Crystal record: Au3InBi4 (P-3m1)

This crystal was modelled from Au3InSn4 (P-3m1; itself made from AuSn by substitution) by replacing Sn by Bi.

Structure relaxed by PBEsol in the program VASP. Relaxed separately: the machine-learned potential PET-MAD-S 1.6.

Computing times, on virtual CPUs of a shared server
Method | k-points | One run
PBEsol (VASP) | 9×9×2 | 3.5 min on 12 CPUs
LAK (VASP) | 9×9×2 | 15 min on 8 CPUs
PET-MAD-S 1.6 | n/a | under 1 s on 1 CPU
One run is the wall time to compute the 16-atom cell from scratch, at fixed geometry with those k-points, plus any analysis of its bands, orbitals and charges, which differs between methods.

A machine-learned potential finds that this structure, once disturbed, distorts and gains at least 9 meV per atom. The density of states is a broadened average over interpolated bands, and can be 20% or more from the value at the Fermi level itself.

data_Au3InBi4
_symmetry_space_group_name_H-M 'P-3m1'
_symmetry_Int_Tables_number 164
_cell_length_a 4.596
_cell_length_b 4.596
_cell_length_c 23.096
_cell_angle_alpha 90
_cell_angle_beta 90
_cell_angle_gamma 120
loop_
_atom_site_label
_atom_site_fract_x
_atom_site_fract_y
_atom_site_fract_z
In1 0 0 0.1321
Bi1 0.3333 0.6667 0.0549
Bi2 0.6667 0.3333 0.2068
Bi3 0.6667 0.3333 0.4387
Bi4 0.3333 0.6667 0.3223
Au1 0 0 0.2594
Au2 0 0 0
Au3 0 0 0.3808
Au4 0 0 0.5

Method | Formation energy (eV/atom) | Volume per atom (Å³) | Bulk modulus (GPa) | Density of states within 0.4 eV of E_F (states/eV per atom)
PBEsol | −0.023 | 26.41 | n/a | 0.43
PET-MAD-S 1.6 | −0.002 | 27.12 | 63 | n/a

It has no band gap in PBEsol, and the states at the Fermi level are mainly Bi p and Au d.

At 0 K, PET-MAD-S 1.6 finds no imaginary vibration in a supercell of 64 atoms.